Relaxed structures: GeSe2

The crystal structure of GeSe2 was changed from Fdd2 to I-42d, pyrite, trigonal prismatic (2H) or octahedral (1T). The composition was held, and the atoms and the lattice relaxed within each structure's symmetry.

GeSe2 (Fdd2), relaxed in rev-vdW-DF2 (VASP):
{"group": "Fdd2", "cell": {"a": 12.497, "b": 23.798, "c": 7.085}, "sites": [["Ge", "8a", 0, 0, 0.007], ["Ge", "16b", 0.1212, 0.1391, 0.9871], ["Se", "16b", 0.0471, 0.0754, 0.2174], ["Se", "16b", 0.0549, 0.1299, 0.6712], ["Se", "16b", 0.0849, 0.2324, 0.0928]]}

GeSe2 (I-42d), relaxed in rev-vdW-DF2 (VASP):
{"group": "I-42d", "cell": {"a": 5.713, "c": 9.931}, "sites": [["Ge", "4a", 0, 0, 0], ["Se", "8d", 0.2415, 0.75, 0.625]]}

GeSe2 (Pa-3), relaxed in rev-vdW-DF2 (VASP):
{"group": "Pa-3", "cell": {"a": 6.713}, "sites": [["Ge", "4a", 0, 0, 0], ["Se", "8c", 0.1039, 0.6039, 0.8961]]}

GeSe2 (P63/mmc), unstable to distortion according to a learned potential, relaxed in rev-vdW-DF2 (VASP):
{"group": "P6_3/mmc", "cell": {"a": 3.708, "c": 11.082}, "sites": [["Ge", "2c", "1/3", "2/3", 0.25], ["Se", "4f", "1/3", "2/3", 0.6001]]}
